Relaxed structures: ZrVCu2Ge4

In ZrVCu2Ge4, every Ge atom was replaced by Si, Ga, Sn or Pb. Each began in the structure of ZrVCu2Ge4, and the atoms and the lattice relaxed within its symmetry.

ZrVCu2Ge4 (P4mm), relaxed in SOGGA (VASP):
{"group": "P4mm", "cell": {"a": 3.665, "c": 8.78}, "sites": [["Cu", "2c", 0, 0.5, 0.7214], ["Ge", "1a", 0, 0, 0.5385], ["Ge", "1b", 0.5, 0.5, 0.9065], ["Ge", "2c", 0, 0.5, 0.2469], ["V", "1b", 0.5, 0.5, 0.4647], ["Zr", "1a", 0, 0, 0.9999]]}

ZrVCu2Ge4 (P4mm), relaxed in HSE06 (our DFT code):
{"group": "P4mm", "cell": {"a": 3.684, "c": 8.931}, "sites": [["Cu", "2c", 0, 0.5, 0.7209], ["Ge", "1a", 0, 0, 0.5372], ["Ge", "1b", 0.5, 0.5, 0.9064], ["Ge", "2c", 0, 0.5, 0.2481], ["V", "1b", 0.5, 0.5, 0.4622], ["Zr", "1a", 0, 0, 0.0022]]}

ZrVCu2Ge4 (P4mm), relaxed in HSE12s (our DFT code):
{"group": "P4mm", "cell": {"a": 3.68, "c": 8.945}, "sites": [["Cu", "2c", 0, 0.5, 0.7208], ["Ge", "1a", 0, 0, 0.536], ["Ge", "1b", 0.5, 0.5, 0.9069], ["Ge", "2c", 0, 0.5, 0.2486], ["V", "1b", 0.5, 0.5, 0.4616], ["Zr", "1a", 0, 0, 0.0029]]}

ZrVCu2Ge4 (P4mm), relaxed in BLYP (SIESTA):
{"group": "P4mm", "cell": {"a": 3.799, "c": 9.182}, "sites": [["Cu", "2c", 0, 0.5, 0.7215], ["Ge", "1a", 0, 0, 0.542], ["Ge", "1b", 0.5, 0.5, 0.905], ["Ge", "2c", 0, 0.5, 0.247], ["V", "1b", 0.5, 0.5, 0.4617], ["Zr", "1a", 0, 0, 0.0004]]}

ZrVCu2Si4 (P4mm), relaxed in r2SCAN (our DFT code):
{"group": "P4mm", "cell": {"a": 3.581, "c": 8.724}, "sites": [["Cu", "2c", 0, 0.5, 0.7179], ["Si", "1a", 0, 0, 0.5368], ["Si", "1b", 0.5, 0.5, 0.8973], ["Si", "2c", 0, 0.5, 0.2531], ["V", "1b", 0.5, 0.5, 0.4647], ["Zr", "1a", 0, 0, 0.0053]]}

ZrVCu2Si4 (P4mm), relaxed in HSE06 (our DFT code):
{"group": "P4mm", "cell": {"a": 3.575, "c": 8.723}, "sites": [["Cu", "2c", 0, 0.5, 0.7184], ["Si", "1a", 0, 0, 0.5335], ["Si", "1b", 0.5, 0.5, 0.902], ["Si", "2c", 0, 0.5, 0.2527], ["V", "1b", 0.5, 0.5, 0.4626], ["Zr", "1a", 0, 0, 0.0059]]}

ZrVCu2Si4 (P4mm), relaxed in HSE12s (our DFT code):
{"group": "P4mm", "cell": {"a": 3.57, "c": 8.733}, "sites": [["Cu", "2c", 0, 0.5, 0.7181], ["Si", "1a", 0, 0, 0.532], ["Si", "1b", 0.5, 0.5, 0.9025], ["Si", "2c", 0, 0.5, 0.2533], ["V", "1b", 0.5, 0.5, 0.4623], ["Zr", "1a", 0, 0, 0.0066]]}

ZrVCu2Ga4 (P4mm), relaxed in HSE06 (our DFT code):
{"group": "P4mm", "cell": {"a": 3.818, "c": 8.391}, "sites": [["Cu", "2c", 0, 0.5, 0.7163], ["Ga", "1a", 0, 0, 0.5167], ["Ga", "1b", 0.5, 0.5, 0.9156], ["Ga", "2c", 0, 0.5, 0.2545], ["V", "1b", 0.5, 0.5, 0.4952], ["Zr", "1a", 0, 0, 0.9771]]}

ZrVCu2Ga4 (P4mm), relaxed in HSE12s (our DFT code):
{"group": "P4mm", "cell": {"a": 3.823, "c": 8.401}, "sites": [["Cu", "2c", 0, 0.5, 0.7156], ["Ga", "1a", 0, 0, 0.5161], ["Ga", "1b", 0.5, 0.5, 0.9173], ["Ga", "2c", 0, 0.5, 0.2554], ["V", "1b", 0.5, 0.5, 0.4929], ["Zr", "1a", 0, 0, 0.9777]]}

ZrVCu2Sn4 (P4mm), relaxed in r2SCAN (our DFT code):
{"group": "P4mm", "cell": {"a": 4.072, "c": 9.114}, "sites": [["Cu", "2c", 0, 0.5, 0.7232], ["Sn", "1a", 0, 0, 0.5478], ["Sn", "1b", 0.5, 0.5, 0.9025], ["Sn", "2c", 0, 0.5, 0.2441], ["V", "1b", 0.5, 0.5, 0.4731], ["Zr", "1a", 0, 0, 0.988]]}

ZrVCu2Sn4 (P4mm), relaxed in HSE06 (our DFT code):
{"group": "P4mm", "cell": {"a": 4.054, "c": 9.159}, "sites": [["Cu", "2c", 0, 0.5, 0.7235], ["Sn", "1a", 0, 0, 0.5446], ["Sn", "1b", 0.5, 0.5, 0.9056], ["Sn", "2c", 0, 0.5, 0.2442], ["V", "1b", 0.5, 0.5, 0.4698], ["Zr", "1a", 0, 0, 0.9906]]}

ZrVCu2Sn4 (P4mm), relaxed in HSE12s (our DFT code):
{"group": "P4mm", "cell": {"a": 4.058, "c": 9.157}, "sites": [["Cu", "2c", 0, 0.5, 0.7232], ["Sn", "1a", 0, 0, 0.5438], ["Sn", "1b", 0.5, 0.5, 0.9056], ["Sn", "2c", 0, 0.5, 0.2446], ["V", "1b", 0.5, 0.5, 0.4697], ["Zr", "1a", 0, 0, 0.9913]]}

ZrVCu2Pb4 (P4mm), spin-polarized, relaxed in SOGGA (VASP):
{"group": "P4mm", "cell": {"a": 4.306, "c": 8.752}, "sites": [["Cu", "2c", 0, 0.5, 0.7263], ["Pb", "1a", 0, 0, 0.547], ["Pb", "1b", 0.5, 0.5, 0.9129], ["Pb", "2c", 0, 0.5, 0.2392], ["V", "1b", 0.5, 0.5, 0.497], ["Zr", "1a", 0, 0, 0.958]]}

ZrVCu2Pb4 (P4mm), spin-polarized, relaxed in r2SCAN (our DFT code):
{"group": "P4mm", "cell": {"a": 4.358, "c": 9.0}, "sites": [["Cu", "2c", 0, 0.5, 0.7287], ["Pb", "1a", 0, 0, 0.5548], ["Pb", "1b", 0.5, 0.5, 0.911], ["Pb", "2c", 0, 0.5, 0.2371], ["V", "1b", 0.5, 0.5, 0.4911], ["Zr", "1a", 0, 0, 0.9576]]}

ZrVCu2Pb4 (P4mm), spin-polarized, relaxed in HSE06 (our DFT code):
{"group": "P4mm", "cell": {"a": 4.364, "c": 9.033}, "sites": [["Cu", "2c", 0, 0.5, 0.7291], ["Pb", "1a", 0, 0, 0.5535], ["Pb", "1b", 0.5, 0.5, 0.9153], ["Pb", "2c", 0, 0.5, 0.2354], ["V", "1b", 0.5, 0.5, 0.4903], ["Zr", "1a", 0, 0, 0.958]]}

ZrVCu2Pb4 (P4mm), spin-polarized, relaxed in HSE12s (our DFT code) (doubtful):
{"group": "P4mm", "cell": {"a": 4.378, "c": 9.064}, "sites": [["Cu", "2c", 0, 0.5, 0.7301], ["Pb", "1a", 0, 0, 0.5555], ["Pb", "1b", 0.5, 0.5, 0.9158], ["Pb", "2c", 0, 0.5, 0.2331], ["V", "1b", 0.5, 0.5, 0.4891], ["Zr", "1a", 0, 0, 0.9593]]}

ZrVCu2Pb4 (P4mm), spin-polarized, relaxed in BLYP (SIESTA):
{"group": "P4mm", "cell": {"a": 4.559, "c": 9.138}, "sites": [["Cu", "2c", 0, 0.5, 0.7289], ["Pb", "1a", 0, 0, 0.5465], ["Pb", "1b", 0.5, 0.5, 0.9175], ["Pb", "2c", 0, 0.5, 0.232], ["V", "1b", 0.5, 0.5, 0.5223], ["Zr", "1a", 0, 0, 0.9382]]}

ZrVCu2Sn4 (P4mm), held on the lattice of ZrVCu2Ge4, relaxed in PBEsol (our DFT code):
{"group": "P4mm", "cell": {"a": 3.675, "c": 8.825}, "sites": [["Cu", "2c", 0, 0.5, 0.7232], ["Sn", "1a", 0, 0, 0.5368], ["Sn", "1b", 0.5, 0.5, 0.9119], ["Sn", "2c", 0, 0.5, 0.2427], ["V", "1b", 0.5, 0.5, 0.4718], ["Zr", "1a", 0, 0, 0.9938]]}

ZrVCu2Sn4 (P4mm), held on the lattice of ZrVCu2Ge4, relaxed in r2SCAN (our DFT code):
{"group": "P4mm", "cell": {"a": 3.69, "c": 8.935}, "sites": [["Cu", "2c", 0, 0.5, 0.7225], ["Sn", "1a", 0, 0, 0.5377], ["Sn", "1b", 0.5, 0.5, 0.9094], ["Sn", "2c", 0, 0.5, 0.2437], ["V", "1b", 0.5, 0.5, 0.4716], ["Zr", "1a", 0, 0, 0.995]]}

ZrVCu2Sn4 (P4mm), held on the lattice of ZrVCu2Ge4, relaxed in HSE06 (our DFT code):
{"group": "P4mm", "cell": {"a": 3.684, "c": 8.931}, "sites": [["Cu", "2c", 0, 0.5, 0.7228], ["Sn", "1a", 0, 0, 0.5366], ["Sn", "1b", 0.5, 0.5, 0.911], ["Sn", "2c", 0, 0.5, 0.2435], ["V", "1b", 0.5, 0.5, 0.4698], ["Zr", "1a", 0, 0, 0.996]]}

ZrVCu2Sn4 (P4mm), held on the lattice of ZrVCu2Ge4, relaxed in HSE12s (our DFT code):
{"group": "P4mm", "cell": {"a": 3.68, "c": 8.945}, "sites": [["Cu", "2c", 0, 0.5, 0.7226], ["Sn", "1a", 0, 0, 0.5366], ["Sn", "1b", 0.5, 0.5, 0.9106], ["Sn", "2c", 0, 0.5, 0.2438], ["V", "1b", 0.5, 0.5, 0.4696], ["Zr", "1a", 0, 0, 0.9965]]}
